Relaxed structures: Hf2PtS2Se4

In Hf2PtS2Se4, one Pt atom in 4 was replaced by V or Bi. All runs used one cell of 36 atoms, in which the atoms and the lattice relaxed.

Bi substituting for Pt in Hf2PtS2Se4 (P3m1), 1 in 4, relaxed in rev-vdW-DF2 (VASP):
{"group": "P3m1", "cell": {"a": 7.408, "c": 17.783}, "sites": [["Bi", "1a", 0, 0, 0.6757], ["Hf", "1a", 0, 0, 0.3438], ["Hf", "1a", 0, 0, 0.9927], ["Hf", "3d", 0.0001, 0.5, 0.9939], ["Hf", "3d", 0.5, 0.0001, 0.3428], ["Pt", "3d", 0.0006, 0.5003, 0.6691], ["S", "1c", "2/3", "1/3", 0.4195], ["S", "1c", "2/3", "1/3", 0.7366], ["S", "3d", 0.167, 0.3341, 0.4221], ["S", "3d", 0.1878, 0.3756, 0.7455], ["Se", "1b", "1/3", "2/3", 0.2518], ["Se", "1b", "1/3", "2/3", 0.5938], ["Se", "1b", "1/3", "2/3", 0.9063], ["Se", "1c", "2/3", "1/3", 0.0839], ["Se", "3d", 0.1658, 0.3315, 0.0831], ["Se", "3d", 0.3319, 0.1659, 0.2524], ["Se", "3d", 0.3343, 0.1672, 0.9032], ["Se", "3d", 0.3637, 0.1819, 0.5866]]}
